Cd3Mn3Se4Te2 (P3m1)

Cd3Mn3Se4Te2 was built from Mg3Zn3Se4Te2 (P3m1; itself made from ZnSe by substitution) by replacing Zn by Mn, then replacing Mg by Cd.

r2SCAN: meta-GGA DFT (our DFT code), gave the structure
HSE06: hybrid DFT (our DFT code), at the r2SCAN geometry

Computing times, on virtual CPUs of a shared AMD EPYC server
Method | k-points | One run
r2SCAN (our DFT code) | 9×9×2 | 3 min on 2 CPUs
r2SCAN (VASP) | 9×9×2 | not given
HLE17 (VASP) | 9×9×2 | not given
r2SCAN+rVV10 (our DFT code) | 9×9×2 | 1.8 min on 2 CPUs
HISS (our DFT code) | 5×5×1 | 1.7 min on 4 CPUs
HSE06 (our DFT code) | 9×9×2 | 2.1 min on 16 CPUs
PBEsol+DMFT (w2dynamics) | 10×10×2 | not given
One run is the wall time to compute the 12-atom cell from scratch, at fixed geometry with those k-points, plus any analysis of its bands, orbitals and charges, which differs between methods. DMFT's k-points and times are for primitive cells, which can have fewer atoms, and one run covers its bands and all the iterations of its loop.

Spin-orbit coupling is left out of the properties listed below, though the crystal holds Te. The formation energy's elemental references include antiferromagnetic fcc Mn. Bulk Cd3Mn3Se4Te2 was computed with parallel spins. At its relaxed geometry under PBEsol, the lower of two antiparallel starts ends about 165 meV per magnetic atom lower, so the moment, gap and stability given are not the ground state's.

data_Cd3Mn3Se4Te2
_symmetry_space_group_name_H-M 'P3m1'
_symmetry_Int_Tables_number 156
_cell_length_a 4.366
_cell_length_b 4.366
_cell_length_c 21.323
_cell_angle_alpha 90
_cell_angle_beta 90
_cell_angle_gamma 120
loop_
_atom_site_label
_atom_site_fract_x
_atom_site_fract_y
_atom_site_fract_z
Cd1 0.3333 0.6667 0.1676
Cd2 0 0 0.5082
Cd3 0.3333 0.6667 0.6737
Mn1 0 0 0.9868
Mn2 0.6667 0.3333 0.3277
Mn3 0.6667 0.3333 0.8341
Se1 0.6667 0.3333 0.2093
Se2 0.3333 0.6667 0.5495
Se3 0.6667 0.3333 0.7151
Se4 0 0 0.8674
Te1 0.3333 0.6667 0.035
Te2 0 0 0.3755

Band gap (eV): r2SCAN gives 0.19, HSE06 gives 0.76
Formation energy (eV/atom): r2SCAN gives −0.722
Spin moment per atom (μB): r2SCAN gives 1.25, HSE06 gives 1.25
Volume per atom (Å³): r2SCAN gives 29.34

The r2SCAN gap is so narrow that the bands may be crossed or inverted. PBEsol in our DFT code disagrees on the formation energy, giving −0.273 eV/atom. The hybrid HISS in our DFT code disagrees on the band gap, giving 1.13 eV. Dynamical mean-field theory (PBEsol+DMFT in w2dynamics; U = 6 eV and J = 0.76 eV on Mn d; a static U of 3 eV on Se p and 2 eV on Te p) describes the paramagnet at 600 K. Such results depend on U and J, and a gap is typically 0.6 eV off. The paramagnet is an insulator, whose gap is set by a wide band with few states. It has a gap of about 0.6 eV and unscreened d moments of up to 4.8 μB.

At 0 K, the machine-learned potential MACE-MPA-0 finds no imaginary vibration in a supercell of 48 atoms.